Crystal record: Ta3W4Mo2 (P-3m1)

The starting structure is a calculated one from the Alexandria database (agm005638525).

How was it computed?
Our DFT code relaxed the cell in r2SCAN, with our DFT code's soft PAW datasets, plane waves to 500 eV, Gaussian smearing of 0.1 eV. That geometry also served for the hybrid HSE06 (our DFT code). A copy was also relaxed with PBEsol (our DFT code) and the machine-learned potential MACE-MPA-0.

Computing times, on virtual CPUs of a shared AMD EPYC server
Method | k-points | One run
r2SCAN (our DFT code) | 9×9×4 | 62 s on 1 CPU
r2SCAN (GPAW) | 9×9×4 | not given
PBEsol (our DFT code) | 9×9×4 | 46 s on 1 CPU
SCAN+rVV10 (VASP) | 9×9×4 | not given
r2SCAN+SOC (our DFT code) | 9×9×4 | 88 s on 2 CPUs
HSE06 (our DFT code) | 9×9×4 | 66 s on 8 CPUs
MACE-MPA-0 | n/a | under 1 s on 1 CPU
PBEsol+DMFT (w2dynamics) | 8×8×4 | not given
One run is the wall time to compute the 9-atom cell from scratch, at fixed geometry with those k-points, plus any analysis of its bands, orbitals and charges, which differs between methods. DMFT's k-points and times are for primitive cells, which can have fewer atoms, and one run covers its bands and all the iterations of its loop.

HSE06 tends to make a metal's bands too wide and its moments too large, so a GGA is often nearer to measurement. The density of states is a broadened average over interpolated bands, and can be 20% or more from the value at the Fermi level itself.

What does the calculation predict?
Property | r2SCAN | HSE06 | PBEsol | MACE-MPA-0
Formation energy (eV/atom) | −0.079 | n/a | −0.084 | −0.082
Volume per atom (Å³) | 16.41 | n/a | 16.14 | 16.63
Bulk modulus (GPa) | n/a | n/a | 274 | 318
Density of states at E_F (states/eV per atom) | 0.42 | 0.35 | 0.46 | n/a
Shear modulus (GPa) | n/a | n/a | 113 | 112
Debye temperature from elasticity (K) | n/a | n/a | 342 | 343
Highest phonon at Γ (cm⁻¹) | n/a | n/a | 221 | 213

It has no band gap in r2SCAN, and the states at the Fermi level are mainly W d and Ta d. It has none in HSE06 either. Dynamical mean-field theory (PBEsol+DMFT in w2dynamics; U = 3.2 eV and J = 0.53 eV on Mo d) describes the paramagnet at 600 K. Such results depend on U and J. The paramagnet is a Fermi liquid. It has a mass enhancement of 1.0 and no large unscreened d moment.

What is known of its stability?
At 0 K, PBEsol finds no imaginary vibration at the zone centre.

Where are the atoms?
The crystal is trigonal, P-3m1 (No. 164), with a = 4.536 Å, c = 8.289 Å. Its sites are Mo 2d (2/3, 1/3, 0.218); Ta 1a (0, 0, 0), 2d (1/3, 2/3, 0.442); W 2c (0, 0, 0.334), 2d (1/3, 2/3, 0.111).